Relaxed structures: PbAl2HfO6

In PbAl2HfO6, every Pb atom was replaced by Ge, Sn or Ba. Each began in the structure of PbAl2HfO6, and the atoms and the lattice relaxed within its symmetry.

BaAl2HfO6 (P4/mmm), held on the lattice of PbAl2HfO6, relaxed in PBE (VASP):
{"group": "P4/mmm", "cell": {"a": 3.719, "c": 7.514}, "sites": [["Al", "2g", 0, 0, 0.259], ["Ba", "1c", 0.5, 0.5, 0], ["Hf", "1d", 0.5, 0.5, 0.5], ["O", "1a", 0, 0, 0], ["O", "1b", 0, 0, 0.5], ["O", "4i", 0, 0.5, 0.2895]]}
